Relaxed structures: FeAs2

In FeAs2, one Fe atom in 8 was replaced by Mn, Rh or Ir. All runs used one cell of 24 atoms, in which the atoms and the lattice relaxed.

FeAs2 (Pnnm), relaxed in r2SCAN+rVV10:
{"group": "Pnnm", "cell": {"a": 5.239, "b": 5.948, "c": 2.861}, "sites": [["As", "4g", 0.1785, 0.3628, 0], ["Fe", "2a", 0, 0, 0]]}

Mn substituting for Fe in FeAs2 (Pnnm), 1 in 8, spin-polarized, relaxed in PBEsol:
{"group": "C2/m", "cell": {"a": 10.519, "b": 11.351, "c": 7.924, "beta": 131.56}, "sites": [["As", "4i", 0.2265, 0.5, 0.6332], ["As", "4i", 0.2303, 0, 0.6413], ["As", "8j", 0.0904, 0.3745, 0.8605], ["As", "8j", 0.0915, 0.125, 0.8601], ["As", "8j", 0.2299, 0.2499, 0.6392], ["Fe", "2b", 0, 0.5, 0], ["Fe", "4g", 0, 0.2498, 0], ["Fe", "4h", 0, 0.1253, 0.5], ["Fe", "4h", 0, 0.3746, 0.5], ["Mn", "2a", 0, 0, 0]]}

Rh substituting for Fe in FeAs2 (Pnnm), 1 in 8, spin-polarized, relaxed in PBEsol:
{"group": "C2/m", "cell": {"a": 10.521, "b": 11.49, "c": 7.929, "beta": 131.53}, "sites": [["As", "4i", 0.0864, 0.5, 0.3575], ["As", "4i", 0.0973, 0, 0.3757], ["As", "8j", 0.0908, 0.25, 0.3605], ["As", "8j", 0.2297, 0.3756, 0.1403], ["As", "8j", 0.2353, 0.1308, 0.1414], ["Fe", "2b", 0, 0.5, 0], ["Fe", "4g", 0, 0.2507, 0], ["Fe", "4h", 0, 0.1248, 0.5], ["Fe", "4h", 0, 0.3737, 0.5], ["Rh", "2a", 0, 0, 0]]}

Ir substituting for Fe in FeAs2 (Pnnm), 1 in 8, spin-polarized, relaxed in PBEsol:
{"group": "C2/m", "cell": {"a": 10.517, "b": 11.519, "c": 7.929, "beta": 131.49}, "sites": [["As", "4i", 0.0868, 0.5, 0.3576], ["As", "4i", 0.0972, 0, 0.3765], ["As", "8j", 0.0908, 0.2498, 0.3605], ["As", "8j", 0.2287, 0.3754, 0.1403], ["As", "8j", 0.2365, 0.1312, 0.1415], ["Fe", "2b", 0, 0.5, 0], ["Fe", "4g", 0, 0.2467, 0], ["Fe", "4h", 0, 0.1257, 0.5], ["Fe", "4h", 0, 0.3739, 0.5], ["Ir", "2a", 0, 0, 0]]}
